Orthorhombic La2Cu2Zn from first principles

This crystal was modelled from La2Ni2Zn (Immm) by replacing Ni by Cu.

Structure relaxed by r2SCAN in a DFT program. Relaxed separately: PBEsol.

Computing times, on virtual CPUs of a shared Intel Xeon server
Method | k-points | One run
r2SCAN | 11×11×11 | 3.4 min on 1 CPU
PBEsol | 11×11×11 | 2.2 min on 1 CPU
r2SCAN+rVV10 | 11×11×11 | 2.2 min on 1 CPU
HSE06 | 9×9×9 | 1.9 min on 8 CPUs
One run is the wall time to compute the 5-atom cell from scratch, at fixed geometry with those k-points, plus any analysis of its bands, orbitals and charges, which differs between methods.

The plasma energy is the unscreened one, from the bands' slopes on the Fermi surface, which was sampled on a fine grid of its own, and not on the k-mesh. It is not the plasmon's energy, which is shifted by transitions between bands. Among metals that have been measured, Drude fits to optical data mostly come within 10% of such values for simple and noble metals. They are up to about 40% lower for transition metals and their compounds, and lower still for strongly correlated ones. The mean over directions is a root mean square. The product ρλ of resistivity and mean free path follows from the Fermi surface alone, which was sampled on a fine grid of its own, and not on the k-mesh. It assumes one mean free path λ for all electrons, and gives neither ρ nor λ by itself. The smaller it is, the less resistivity a thin film's or wire's surfaces add. As a guide to real films it is rough: among metals that have been measured, fits to resistivity against thickness match it for some, and are larger for most, at times tenfold. The mean over directions is a harmonic one.

data_La2Cu2Zn
_symmetry_space_group_name_H-M 'Immm'
_symmetry_Int_Tables_number 71
_cell_length_a 4.38
_cell_length_b 5.316
_cell_length_c 9.364
_cell_angle_alpha 90
_cell_angle_beta 90
_cell_angle_gamma 90
loop_
_atom_site_label
_atom_site_fract_x
_atom_site_fract_y
_atom_site_fract_z
Cu1 0 0.2474 0
Zn1 0.5 0 0
La1 0 0 0.3081

Method | Formation energy (eV/atom) | Volume per atom (Å³) | Drude plasma energy (mean over directions), in eV | Resistivity times mean free path, ρλ (mean over directions), in 10⁻¹⁶ Ω m²
r2SCAN | −0.220 | 21.80 | 3.48 | 17.1
PBEsol | −0.195 | 20.91 | 3.50 | 15.1

It has no band gap in r2SCAN. It has none in HSE06 either.

At 0 K, PBEsol finds an imaginary vibration in a supercell of 320 atoms, which may only come from too few k-points.